Relaxed structures: Ca2Pd2Bi

The outermost plane of Ca on both faces of a (100) film of Ca2Pd2Bi was replaced by Mg, Sr or Ba. The film has 10 atoms in its cell. They relaxed, at the in-plane lattice that an earlier step gave it.

A (100) film of Ca2Pd2Bi, about 8 Å thick (on the ordered crystal's own axes), relaxed in PBEsol:
10
Lattice="7.7565 0 0 0 3.713 0 0 0 19.5303" pbc="T T F"
Ca 5.138 0 6.659
Pd 2.884 1.856 6.926
Bi 0.009 1.856 7.922
Pd 4.915 1.856 8.814
Ca 2.567 0 9.086
Ca 6.445 0 10.444
Pd 1.037 1.856 10.717
Bi 3.887 1.856 11.608
Pd 6.762 1.856 12.605
Ca 1.26 0 12.871

A (100) film of Ca2Pd2Bi, about 8 Å thick (on the ordered crystal's own axes), relaxed in r2SCAN:
10
Lattice="7.7565 0 0 0 3.713 0 0 0 19.5303" pbc="T T F"
Ca 5.186 0 6.623
Pd 2.938 1.856 6.822
Bi 7.725 1.856 7.904
Pd 4.883 1.856 8.831
Ca 2.537 0 9.033
Ca 6.416 0 10.498
Pd 1.004 1.856 10.699
Bi 3.847 1.856 11.626
Pd 6.816 1.856 12.708
Ca 1.308 0 12.907

A (100) film of Ca2Pd2Bi, about 8 Å thick (on the ordered crystal's own axes), with Mg for the outermost Ca, relaxed in PBEsol:
10
Lattice="7.7565 0 0 0 3.713 0 0 0 19.2094" pbc="T T F"
Mg 4.742 0 6.608
Pd 2.808 1.856 6.84
Bi 0.174 1.856 7.878
Pd 5.104 1.856 8.413
Ca 2.684 0 9.022
Ca 6.562 0 10.188
Pd 1.226 1.856 10.796
Bi 4.053 1.856 11.331
Pd 6.686 1.856 12.369
Mg 0.864 0 12.601

A (100) film of Ca2Pd2Bi, about 8 Å thick (on the ordered crystal's own axes), with Mg for the outermost Ca, relaxed in r2SCAN:
10
Lattice="7.7565 0 0 0 3.713 0 0 0 19.2094" pbc="T T F"
Mg 4.745 0 6.564
Pd 2.816 1.856 6.764
Bi 0.165 1.856 7.852
Pd 5.108 1.856 8.369
Ca 2.68 0 9.002
Ca 6.558 0 10.208
Pd 1.229 1.856 10.84
Bi 4.043 1.856 11.357
Pd 6.694 1.856 12.446
Mg 0.866 0 12.646

A (100) film of Ca2Pd2Bi, about 8 Å thick (on the ordered crystal's own axes), with Sr for the outermost Ca, relaxed in PBEsol:
10
Lattice="7.7565 0 0 0 3.713 0 0 0 19.2094" pbc="T T F"
Sr 5.186 0 6.315
Pd 2.81 1.856 6.811
Bi 0.046 1.856 7.73
Pd 4.886 1.856 8.657
Ca 2.585 0 8.983
Ca 6.463 0 10.227
Pd 1.008 1.856 10.553
Bi 3.924 1.856 11.479
Pd 6.689 1.856 12.398
Sr 1.308 0 12.894

A (100) film of Ca2Pd2Bi, about 8 Å thick (on the ordered crystal's own axes), with Sr for the outermost Ca, relaxed in r2SCAN:
10
Lattice="7.7565 0 0 0 3.713 0 0 0 19.2094" pbc="T T F"
Sr 5.214 0 6.252
Pd 2.824 1.856 6.732
Bi 0.025 1.856 7.717
Pd 4.88 1.856 8.635
Ca 2.571 0 8.948
Ca 6.449 0 10.262
Pd 1.001 1.856 10.574
Bi 3.903 1.856 11.493
Pd 6.703 1.856 12.478
Sr 1.335 0 12.957

A (100) film of Ca2Pd2Bi, about 8 Å thick (on the ordered crystal's own axes), with Ba for the outermost Ca, relaxed in PBEsol:
10
Lattice="7.7565 0 0 0 3.713 0 0 0 19.2094" pbc="T T F"
Ba 5.176 0 6.096
Pd 2.772 1.856 6.845
Bi 0.056 1.856 7.746
Pd 4.913 1.856 8.562
Ca 2.597 0 9.018
Ca 6.475 0 10.191
Pd 1.035 1.856 10.647
Bi 3.934 1.856 11.464
Pd 6.65 1.856 12.364
Ba 1.297 0 13.114

A (100) film of Ca2Pd2Bi, about 8 Å thick (on the ordered crystal's own axes), with Ba for the outermost Ca, relaxed in r2SCAN:
10
Lattice="7.7565 0 0 0 3.713 0 0 0 19.2094" pbc="T T F"
Ba 5.197 0 6.005
Pd 2.766 1.856 6.786
Bi 0.044 1.856 7.725
Pd 4.916 1.856 8.511
Ca 2.59 0 9
Ca 6.468 0 10.209
Pd 1.038 1.856 10.698
Bi 3.923 1.856 11.484
Pd 6.644 1.856 12.424
Ba 1.319 0 13.204
